Relaxed structures: Ti3W3Sb2

One point defect at a time was put into Ti3W3Sb2: Sb vacancy; Ti-on-Sb antisite; W vacancy. The perfect cell has 32 atoms. Its lattice was held, and the atoms relaxed.

A neutral Sb vacancy in Ti3W3Sb2 (R32), 32-atom cell, relaxed in PBEsol:
{"group": "R3", "cell": {"a": 14.373, "c": 8.795}, "sites": [["Sb", "3a", 0, 0, 0.736], ["Sb", "9b", 0.0002, 0.499, 0.736], ["Sb", "9b", 0.1658, 0.3343, 0.5996], ["Ti", "9b", 0.0011, 0.1285, 0.4946], ["Ti", "9b", 0.0354, 0.2023, 0.8335], ["Ti", "9b", 0.0356, 0.7018, 0.8343], ["Ti", "9b", 0.1783, 0.4807, 0.8417], ["W", "9b", 0.001, 0.8808, 0.9973], ["W", "9b", 0.0021, 0.3811, 0.9978], ["W", "9b", 0.0471, 0.8323, 0.3357], ["W", "9b", 0.1679, 0.7132, 0.33]]}

A neutral Ti-on-Sb antisite in Ti3W3Sb2 (R32), 32-atom cell, relaxed in PBEsol:
{"group": "R3", "cell": {"a": 14.373, "c": 8.795}, "sites": [["Sb", "3a", 0, 0, 0.7394], ["Sb", "9b", 0.0005, 0.5007, 0.738], ["Sb", "9b", 0.0011, 0.5008, 0.2622], ["Ti", "3a", 0, 0, 0.2555], ["Ti", "9b", 0.0354, 0.2027, 0.8342], ["Ti", "9b", 0.038, 0.7037, 0.8322], ["Ti", "9b", 0.1284, 0.0017, 0.4963], ["Ti", "9b", 0.1673, 0.4649, 0.8353], ["W", "9b", 0.045, 0.8374, 0.3326], ["W", "9b", 0.046, 0.3333, 0.3352], ["W", "9b", 0.1204, 0.1199, 0.0031], ["W", "9b", 0.1662, 0.7114, 0.3326]]}

A neutral W vacancy in Ti3W3Sb2 (R32), 32-atom cell, relaxed in PBEsol:
{"group": "C2", "cell": {"a": 10.161, "b": 14.373, "c": 8.795, "beta": 125.24}, "sites": [["Sb", "4c", 0, 0.4993, 0.7612], ["Sb", "4c", 0.0023, 0.9977, 0.7561], ["Sb", "4c", 0.2433, 0.7516, 0.7367], ["Sb", "4c", 0.2468, 0.251, 0.7356], ["Ti", "2a", 0, 0.1292, 0], ["Ti", "2a", 0, 0.629, 0], ["Ti", "4c", 0.0575, 0.1858, 0.3683], ["Ti", "4c", 0.058, 0.6825, 0.3654], ["Ti", "4c", 0.1908, 0.4362, 0.1267], ["Ti", "4c", 0.193, 0.9367, 0.1301], ["Ti", "4c", 0.2442, 0.8798, 0.499], ["W", "2b", 0, 0.3792, 0.5], ["W", "4c", 0.0669, 0.8079, 0.888], ["W", "4c", 0.067, 0.3106, 0.8789], ["W", "4c", 0.1832, 0.5608, 0.6221], ["W", "4c", 0.1852, 0.0639, 0.6219], ["W", "4c", 0.2483, 0.1282, 0.9992]]}
